Relaxed structures: Cd4Sb2S

In Cd4Sb2S, every Cd atom was replaced by Zn or Pb. Each began in the structure of Cd4Sb2S, and the atoms and the lattice relaxed within its symmetry.

Cd4Sb2S (I4/mmm), unstable to distortion according to a learned potential, relaxed in N12 (VASP):
{"group": "I4/mmm", "cell": {"a": 5.209, "c": 13.963}, "sites": [["Cd", "4c", 0, 0.5, 0], ["Cd", "4e", 0, 0, 0.1832], ["S", "2a", 0, 0, 0], ["Sb", "4e", 0, 0, 0.3788]]}

Zn4Sb2S (I4/mmm), unstable to distortion according to a learned potential, relaxed in PBEsol (GPAW):
{"group": "I4/mmm", "cell": {"a": 4.789, "c": 13.171}, "sites": [["S", "2a", 0, 0, 0], ["Sb", "4e", 0, 0, 0.3709], ["Zn", "4c", 0, 0.5, 0], ["Zn", "4e", 0, 0, 0.1774]]}

Zn4Sb2S (I4/mmm), unstable to distortion according to a learned potential, relaxed in N12 (VASP):
{"group": "I4/mmm", "cell": {"a": 4.778, "c": 13.188}, "sites": [["S", "2a", 0, 0, 0], ["Sb", "4e", 0, 0, 0.3703], ["Zn", "4c", 0, 0.5, 0], ["Zn", "4e", 0, 0, 0.1765]]}

Zn4Sb2S (I4/mmm), unstable to distortion according to a learned potential, relaxed in r2SCAN+SOC (our DFT code):
{"group": "I4/mmm", "cell": {"a": 4.881, "c": 13.165}, "sites": [["S", "2a", 0, 0, 0], ["Sb", "4e", 0, 0, 0.37], ["Zn", "4c", 0, 0.5, 0], ["Zn", "4e", 0, 0, 0.177]]}

Pb4Sb2S (I4/mmm), unstable to distortion according to a learned potential, relaxed in PBEsol (GPAW):
{"group": "I4/mmm", "cell": {"a": 5.286, "c": 16.277}, "sites": [["Pb", "4c", 0, 0.5, 0], ["Pb", "4e", 0, 0, 0.1811], ["S", "2a", 0, 0, 0], ["Sb", "4e", 0, 0, 0.3703]]}

Pb4Sb2S (I4/mmm), unstable to distortion according to a learned potential, relaxed in N12 (VASP):
{"group": "I4/mmm", "cell": {"a": 5.306, "c": 16.426}, "sites": [["Pb", "4c", 0, 0.5, 0], ["Pb", "4e", 0, 0, 0.1811], ["S", "2a", 0, 0, 0], ["Sb", "4e", 0, 0, 0.3694]]}

Pb4Sb2S (I4/mmm), unstable to distortion according to a learned potential, relaxed in r2SCAN+SOC (our DFT code):
{"group": "I4/mmm", "cell": {"a": 5.393, "c": 16.402}, "sites": [["Pb", "4c", 0, 0.5, 0], ["Pb", "4e", 0, 0, 0.1894], ["S", "2a", 0, 0, 0], ["Sb", "4e", 0, 0, 0.3742]]}
